Relaxed structures: Pd

One point defect at a time was put into pure Pd: Pd vacancy; H interstitial. The perfect cell has 27 atoms. Its lattice was held, and the atoms relaxed.

A neutral Pd vacancy in Pd (Fm-3m), 27-atom cell, relaxed in PBEsol (Quantum ESPRESSO):
{"group": "Fm-3m", "cell": {"a": 11.642}, "sites": [["Pd", "24e", 0, 0, 0.3329], ["Pd", "32f", 0.1666, 0.1666, 0.3334], ["Pd", "48h", 0, 0.1641, 0.1641]]}

A neutral H interstitial in Pd (Fm-3m), 27-atom cell, relaxed in PBEsol (Quantum ESPRESSO):
{"group": "Fm-3m", "cell": {"a": 11.642}, "sites": [["H", "4b", 0, 0, 0.5], ["Pd", "4a", 0, 0, 0], ["Pd", "24e", 0, 0, 0.3314], ["Pd", "32f", 0.167, 0.167, 0.333], ["Pd", "48h", 0, 0.1667, 0.1667]]}
